Relaxed structures: TiAl2

In TiAl2, one Ti atom in 8 was replaced by Ag, Sn or Sb. All runs used one cell of 24 atoms, in which the atoms and the lattice relaxed.

Ag substituting for Ti in TiAl2 (I41/amd), 1 in 8, relaxed in r2SCAN:
24
Lattice="-3.9726 -3.9378 0 -3.9739 3.9391 0 1.987 -1.9695 -12.1229" pbc="T T T"
Al -3.989 -1.968 -12.109
Al 0.016 -1.97 -12.109
Ti -1.986 -1.969 -10.26
Ti -1.987 1.97 -10.162
Al -3.973 0.001 -10.023
Al 0 0 -10.029
Al -3.959 -1.97 -8.149
Al -0.013 -1.967 -8.149
Ti -1.977 -3.952 -7.945
Ti -1.996 0.014 -7.945
Al -1.986 -1.969 -6.063
Al 0 0 -6.089
Al -1.987 1.97 -6.055
Al -3.973 0.001 -6.029
Ti -6.01 -0.001 -4.164
Ti -1.937 0.002 -4.164
Al -3.972 -1.991 -3.993
Al -3.975 1.993 -3.993
Al -1.986 -1.969 -2.076
Al -1.987 1.97 -2.075
Ag -3.973 0.001 -2.011
Ti 0 0 -1.884
Al -3.973 -1.975 0
Al -3.973 1.976 0

Ag substituting for Ti in TiAl2 (I41/amd), 1 in 8, relaxed in PBEsol:
24
Lattice="-3.9588 -3.923 0 -3.9598 3.924 0 1.9799 -1.962 -12.0984" pbc="T T T"
Al -3.973 -1.961 -12.082
Al 0.014 -1.962 -12.082
Ti -1.979 -1.961 -10.238
Ti -1.98 1.962 -10.141
Al -3.959 0.001 -9.996
Al 0 0 -10.002
Al -3.945 -1.963 -8.135
Al -0.014 -1.96 -8.135
Ti -1.969 -3.938 -7.927
Ti -1.99 0.015 -7.927
Al 0 0 -6.078
Al -1.979 -1.961 -6.048
Al -3.959 0.001 -6.018
Al -1.98 1.962 -6.04
Ti -5.989 -0.002 -4.158
Ti -1.93 0.003 -4.158
Al -3.958 -1.986 -3.981
Al -3.961 1.987 -3.981
Al -1.979 -1.961 -2.076
Al -1.98 1.962 -2.075
Ag -3.959 0.001 -2.018
Ti 0 0 -1.876
Al -3.96 -1.964 -0.004
Al -3.959 1.965 -0.004

Ag substituting for Ti in TiAl2 (I41/amd), 1 in 8, relaxed in HSE06:
24
Lattice="-3.974 -3.936 0 -3.9763 3.9383 0 1.9882 -1.9691 -12.1213" pbc="T T T"
Al -1.986 -3.948 -12.114
Al -3.997 -1.965 -12.094
Al 0.023 -1.971 -12.094
Al -1.988 0.012 -12.114
Ti -1.987 -1.968 -10.273
Ti -1.988 1.969 -10.142
Al -3.975 0.001 -10.01
Al 0 0 -10.017
Al -3.957 -1.968 -8.157
Al -0.017 -1.968 -8.157
Ti -1.98 -3.956 -7.946
Ti -1.994 0.02 -7.946
Al -1.987 -1.968 -6.068
Al 0 0 -6.092
Al -1.988 1.969 -6.059
Al -3.975 0.001 -6.028
Ti -6.017 0 -4.167
Ti -1.934 0.003 -4.167
Al -3.973 -1.992 -3.993
Al -3.977 1.994 -3.993
Al -1.987 -1.968 -2.09
Al -1.988 1.969 -2.087
Ag -3.975 0.001 -2.005
Ti 0 0 -1.884

Sn substituting for Ti in TiAl2 (I41/amd), 1 in 8, relaxed in r2SCAN:
24
Lattice="-3.9974 -3.9575 0 -3.9956 3.9556 0 1.9978 -1.9778 -12.2552" pbc="T T T"
Al -1.998 -3.94 -12.217
Al -4.036 -1.979 -12.165
Al 0.039 -1.978 -12.165
Al -2 -0.018 -12.217
Ti -1.999 -1.979 -10.318
Ti -1.998 1.978 -10.223
Al -3.996 -0.001 -10.113
Al 0 0 -10.11
Al -3.988 -1.98 -8.23
Al -0.009 -1.978 -8.23
Ti -1.991 -3.963 -8.033
Ti -2.007 0.005 -8.033
Al -1.999 -1.979 -6.152
Al 0 0 -6.173
Al -3.996 -0.001 -6.134
Al -1.998 1.978 -6.147
Ti -6.011 -0.002 -4.24
Ti -1.982 0.001 -4.24
Al -3.996 -2.072 -4.101
Al -3.997 2.071 -4.101
Sn -3.996 -0.001 -2.206
Al -1.999 -1.979 -2.083
Al -1.998 1.978 -2.079
Ti 0 0 -1.863

Sn substituting for Ti in TiAl2 (I41/amd), 1 in 8, relaxed in PBEsol:
24
Lattice="-3.9853 -3.9443 0 -3.9839 3.9429 0 1.992 -1.9714 -12.2379" pbc="T T T"
Al -1.992 -3.926 -12.199
Al -1.993 -0.019 -12.199
Al -4.023 -1.973 -12.142
Al 0.038 -1.971 -12.142
Ti -1.993 -1.972 -10.302
Ti -1.992 1.971 -10.204
Al -3.985 -0.001 -10.09
Al 0 0 -10.087
Al -3.975 -1.973 -8.221
Al -0.01 -1.972 -8.221
Ti -1.984 -3.951 -8.021
Ti -2.001 0.007 -8.021
Al 0 0 -6.169
Al -1.993 -1.972 -6.141
Al -3.985 -0.001 -6.128
Al -1.992 1.971 -6.136
Ti -5.992 -0.003 -4.24
Ti -1.977 0.001 -4.24
Al -3.984 -2.074 -4.094
Al -3.985 2.072 -4.094
Sn -3.985 -0.001 -2.216
Al -1.993 -1.972 -2.088
Al -1.992 1.971 -2.084
Ti 0 0 -1.853

Sn substituting for Ti in TiAl2 (I41/amd), 1 in 8, relaxed in HSE06:
24
Lattice="-3.9959 -3.9579 0 -3.9931 3.9551 0 1.9965 -1.9775 -12.2636" pbc="T T T"
Al -1.997 -3.938 -12.219
Al -4.041 -1.979 -12.158
Al 0.045 -1.979 -12.158
Al -1.999 -0.02 -12.219
Ti -1.998 -1.979 -10.332
Ti -1.997 1.978 -10.207
Al -3.994 -0.001 -10.109
Al 0 0 -10.105
Al -3.985 -1.979 -8.243
Al -0.011 -1.979 -8.243
Ti -1.992 -3.966 -8.04
Ti -2.004 0.008 -8.04
Al -1.998 -1.979 -6.162
Al 0 0 -6.18
Al -1.997 1.978 -6.155
Al -3.994 -0.001 -6.143
Ti -6.013 -0.002 -4.248
Ti -1.975 0 -4.248
Al -3.994 -2.075 -4.101
Al -3.995 2.072 -4.101
Sn -3.994 -0.001 -2.231
Al -1.998 -1.979 -2.095
Al -1.997 1.978 -2.088
Ti 0 0 -1.864

Sb substituting for Ti in TiAl2 (I41/amd), 1 in 8, relaxed in r2SCAN:
24
Lattice="-3.9985 -3.961 0 -3.9951 3.9575 0 1.9975 -1.9788 -12.2893" pbc="T T T"
Al -2 -3.934 -12.239
Al -4.031 -1.982 -12.191
Al 0.033 -1.979 -12.191
Al -1.998 -0.027 -12.239
Ti -1.999 -1.981 -10.335
Ti -1.998 1.979 -10.242
Al -3.997 -0.002 -10.132
Al 0 0 -10.128
Al -3.991 -1.98 -8.249
Al -0.008 -1.981 -8.249
Ti -1.997 -3.966 -8.054
Ti -2.002 0.005 -8.054
Al -1.999 -1.981 -6.17
Al -3.997 -0.002 -6.164
Al 0 0 -6.197
Al -1.998 1.979 -6.165
Ti -6.006 -0.006 -4.257
Ti -1.988 0.002 -4.257
Al -3.997 -2.096 -4.119
Al -3.997 2.093 -4.119
Sb -3.997 -0.002 -2.304
Al -1.999 -1.98 -2.075
Al -1.998 1.979 -2.075
Ti 0 0 -1.847

Sb substituting for Ti in TiAl2 (I41/amd), 1 in 8, relaxed in PBEsol:
24
Lattice="-3.9852 -3.9475 0 -3.9821 3.9444 0 1.9911 -1.9722 -12.2716" pbc="T T T"
Al -1.993 -3.921 -12.219
Al -4.016 -1.975 -12.169
Al 0.031 -1.972 -12.169
Al -1.992 -0.026 -12.219
Ti -1.993 -1.974 -10.318
Ti -1.991 1.972 -10.224
Al -3.984 -0.002 -10.11
Al 0 0 -10.106
Al -3.976 -1.973 -8.241
Al -0.009 -1.975 -8.241
Ti -1.989 -3.954 -8.042
Ti -1.996 0.007 -8.042
Al -1.993 -1.974 -6.161
Al -3.984 -0.002 -6.157
Al 0 0 -6.193
Al -1.991 1.972 -6.155
Ti -5.983 -0.006 -4.258
Ti -1.985 0.003 -4.258
Al -3.983 -2.098 -4.111
Al -3.984 2.095 -4.111
Sb -3.984 -0.002 -2.307
Al -1.993 -1.974 -2.079
Al -1.991 1.972 -2.079
Ti 0 0 -1.833

Sb substituting for Ti in TiAl2 (I41/amd), 1 in 8, relaxed in HSE06:
24
Lattice="-4.0009 -3.9615 0 -3.996 3.9565 0 1.998 -1.9782 -12.2825" pbc="T T T"
Al -2.002 -3.936 -12.223
Al -4.039 -1.984 -12.176
Al 0.038 -1.977 -12.176
Al -1.999 -0.026 -12.223
Ti -2 -1.981 -10.337
Ti -1.998 1.978 -10.216
Al -3.998 -0.003 -10.116
Al 0 0 -10.109
Al -3.991 -1.979 -8.251
Al -0.01 -1.982 -8.251
Ti -2.001 -3.968 -8.047
Ti -2 0.006 -8.047
Al -2 -1.981 -6.17
Al -3.998 -0.003 -6.167
Al 0 0 -6.199
Al -1.998 1.978 -6.164
Ti -6.016 -0.007 -4.256
Ti -1.981 0.002 -4.256
Al -3.999 -2.102 -4.113
Al -3.998 2.097 -4.113
Sb -3.998 -0.003 -2.334
Al -2 -1.981 -2.083
Al -1.998 1.978 -2.083
Ti 0 0 -1.845
